Monoclinic In3Au2Sb3P2 from first principles

In3Au2Sb3P2 was modelled from In3Ga2Sb5 (C2/m; itself made from InSb by substitution) by replacing Ga by Au, then replacing 40% of the Sb by P in an ordered pattern.

Method
VASP relaxed the cell in r2SCAN, with PBE PAW potentials (P, In_d, Sb, Au), a 450 eV cutoff, Gaussian smearing of 0.1 eV. A copy was also relaxed with PBEsol (VASP) and the machine-learned potential MACE-MPA-0.

Computing times, on virtual CPUs of a shared Intel Xeon server
Method | k-points | One run
r2SCAN (VASP) | 7×7×7 | 3.9 min on 6 CPUs
PBEsol (VASP) | 7×7×7 | 2.8 min on 4 CPUs
TM (VASP) | 7×7×7 | 3.8 min on 6 CPUs
MACE-MPA-0 | n/a | under 1 s on 1 CPU
One run is the wall time to compute the 10-atom cell from scratch, at fixed geometry with those k-points, plus any analysis of its bands, orbitals and charges, which differs between methods.

The formation energy's elemental references include orthorhombic P. The density of states is a broadened average over interpolated bands, and can be 20% or more from the value at the Fermi level itself.

Properties
Formation energy (eV/atom): r2SCAN gives 0.006, PBEsol gives 0.000, MACE-MPA-0 gives 0.024
Volume per atom (Å³): r2SCAN gives 23.25, PBEsol gives 22.71, MACE-MPA-0 gives 23.76
Bulk modulus (GPa): MACE-MPA-0 gives 57
Density of states within 0.4 eV of E_F (states/eV per atom): r2SCAN gives 0.45, PBEsol gives 0.46

It has no band gap in r2SCAN.

Stability
At 0 K, MACE-MPA-0 finds no imaginary vibration in a supercell of 20 atoms.

Structure
The crystal is monoclinic (C2/m). Its primitive cell in POSCAR format:
In3Au2Sb3P2
1.0
0 -3.9278 0
-6.9619 1.9639 -0.0062
-1.9057 1.9639 -8.5054
Au In Sb P
2 3 3 2
Direct
0.2102 0.1312 0.2893
0.7898 0.8688 0.7107
0 0.5 0.5
0.6231 0.3436 0.9026
0.3769 0.6564 0.0974
0.3809 0.1536 0.6082
0 0 0
0.6191 0.8464 0.3918
0.2064 0.6197 0.7931
0.7936 0.3803 0.2069